Relaxed structures: Ge3C

The amount of P in Ge3C was varied, by putting it in place of one C atom in cells of 32 and 16 atoms. In each cell the atoms and the lattice relaxed.

Ge3C (P2/m), relaxed in r2SCAN:
{"group": "P2/m", "cell": {"a": 6.009, "b": 3.615, "c": 6.459, "beta": 90.59}, "sites": [["C", "2n", 0.4572, 0.5, 0.1095], ["Ge", "2m", 0.0397, 0, 0.6778], ["Ge", "2m", 0.4483, 0, 0.7146], ["Ge", "2n", 0.1238, 0.5, 0.1459]]}

P substituting for C in Ge3C (P2/m), 25% P, relaxed in r2SCAN:
16
Lattice="-6.0439 -3.7385 0.0051 6.0439 -3.7385 -0.0051 -0.0038 -3.7385 6.6157" pbc="T T T"
C 2.766 -5.608 0.671
C -3.361 -5.608 0.974
Ge 0.778 -5.608 0.958
Ge 0.655 -1.869 1.103
Ge -2.739 -3.757 1.913
Ge 3.305 -3.72 1.908
Ge -0.263 -7.41 2.124
Ge -0.263 -3.806 2.124
Ge 0.235 -7.416 4.445
Ge 0.235 -3.8 4.445
Ge 2.689 -7.699 4.606
Ge -3.355 -7.256 4.611
Ge -0.516 -9.346 5.569
Ge -0.691 -5.608 5.704
P 3.222 -5.608 5.83
C -2.729 -5.608 5.941

P substituting for C in Ge3C (P2/m), 25% P, relaxed in PBE:
16
Lattice="-6.1038 -3.7842 0.0062 6.1038 -3.7842 -0.0062 -0.0049 -3.7842 6.7382" pbc="T T T"
C 2.795 -5.676 0.652
C -3.391 -5.676 0.976
Ge 0.8 -5.676 0.958
Ge 0.676 -1.892 1.133
Ge -2.791 -3.815 1.941
Ge 3.313 -3.753 1.935
Ge -0.268 -7.49 2.164
Ge -0.268 -3.863 2.164
Ge 0.239 -7.5 4.527
Ge 0.239 -3.853 4.527
Ge 2.737 -7.807 4.694
Ge -3.366 -7.33 4.7
Ge -0.537 -9.46 5.671
Ge -0.703 -5.676 5.83
P 3.235 -5.676 5.948
C -2.749 -5.676 6.085
